Relaxed structures: NaBiO2

Films of NaBiO2 with (001) faces were cut to different thicknesses. Each has the bulk's composition, and bare surfaces. The in-plane lattice was held at the bulk's, and all atoms relaxed.

NaBiO2 (C2/c), relaxed in PBE (Quantum ESPRESSO):
{"group": "C2/c", "cell": {"a": 7.355, "b": 7.312, "c": 5.981, "beta": 126.83}, "sites": [["Bi", "4e", 0, 0.1148, 0.75], ["Na", "4e", 0, 0.3734, 0.25], ["O", "8f", 0.2134, 0.0805, 0.2445]]}

The (001) surface of NaBiO2 (C2/c), 4.8 Å film, relaxed in PBE (Quantum ESPRESSO):
8
Lattice="5.1858 0.0007 0 -0.0314 5.1857 0 0 0 15.4432" pbc="T T F"
Bi 0.147 4.089 6.44
O 0.021 0.938 6.494
Na 2.63 1.298 6.648
O 2.388 3.992 6.85
O 0.096 3.848 8.593
Na 5.071 1.357 8.795
O 2.494 1.717 8.949
Bi 2.337 3.752 9.003

The (001) surface of NaBiO2 (C2/c), 7.2 Å film, relaxed in PBE (Quantum ESPRESSO):
12
Lattice="5.1858 0.0007 0 -0.0314 5.1857 0 0 0 17.8369" pbc="T T F"
Na 2.562 1.292 6.543
Bi 0.109 4.025 6.47
O 0.035 0.889 6.575
O 2.26 3.781 6.6
O 0.232 3.854 8.703
Na 5.135 1.347 8.918
Bi 2.429 3.842 8.918
O 2.455 1.645 9.133
O 2.37 3.673 11.237
O 4.677 1.43 11.261
Na 5.064 3.959 11.294
Bi 2.627 1.523 11.367

The (001) surface of NaBiO2 (C2/c), 9.6 Å film, relaxed in PBE (Quantum ESPRESSO):
16
Lattice="5.1858 0.0007 0 -0.0314 5.1857 0 0 0 20.2306" pbc="T T F"
Bi 0.281 4.14 6.41
O 0.19 0.996 6.495
Na 2.745 1.401 6.534
O 2.451 3.975 6.643
O 0.324 3.921 8.631
Na 0.009 1.449 8.782
O 2.764 1.825 8.909
Bi 2.543 3.921 8.906
Bi 2.488 1.389 11.324
O 2.266 3.485 11.321
Na 5.021 3.861 11.449
O 4.706 1.389 11.599
O 2.579 1.335 13.588
Na 2.285 3.909 13.697
O 4.84 4.314 13.735
Bi 4.749 1.17 13.821
